Computed properties of GaB3P4 (Amm2)

This crystal was derived from GaP (F-43m) by replacing 75% of the Ga by B in an ordered pattern, then rearranging the B and Ga atoms into a pattern of space group Ima2.

Structure relaxed by PBEsol in the program VASP. Also run on that structure: the hybrid HSE06@PBE (GPAW) and r2SCAN (VASP). Relaxed separately: the machine-learned potential PET-OMat-S.

Computing times, on virtual CPUs of a shared server
Method | k-points | One run
PBEsol (VASP) | 5×5×5 | not given
r2SCAN (VASP) | 5×5×5 | not given
HSE06@PBE (GPAW) | 3×3×3 | 3.5 min on 2 CPUs
PET-OMat-S | n/a | under 1 s on 1 CPU
One run is the wall time to compute the 16-atom cell from scratch, at fixed geometry with those k-points, plus any analysis of its bands, orbitals and charges, which differs between methods.

The formation energy's elemental references include orthorhombic P.

data_GaB3P4
_symmetry_space_group_name_H-M 'Amm2'
_symmetry_Int_Tables_number 38
_cell_length_a 3.341
_cell_length_b 6.757
_cell_length_c 9.611
_cell_angle_alpha 90
_cell_angle_beta 90
_cell_angle_gamma 90
loop_
_atom_site_label
_atom_site_fract_x
_atom_site_fract_y
_atom_site_fract_z
P1 0 0 0.8761
P2 0 0 0.3534
P3 0.5 0.2306 0.1339
B1 0 0.2465 0.2492
B2 0.5 0 0.0022
Ga1 0.5 0 0.5021

Ga has 4 P at 2.20 to 2.22 Å; B has 4 P at 1.94 to 2.10 Å.

Property | Method and value
Band gap (eV) | PBEsol gives 0.11, HSE06@PBE gives 0.94, r2SCAN gives 0.41
Formation energy (eV/atom) | PBEsol gives −0.211, PET-OMat-S gives −0.202
Volume per atom (Å³) | PBEsol gives 13.56, PET-OMat-S gives 13.89
Bulk modulus (GPa) | PET-OMat-S gives 125

The PBEsol gap is so narrow that the bands may be crossed or inverted.

At 0 K, PET-OMat-S finds no imaginary vibration at the zone centre. In PBEsol another ordering, of space group P-43m, lies 9 meV/atom lower.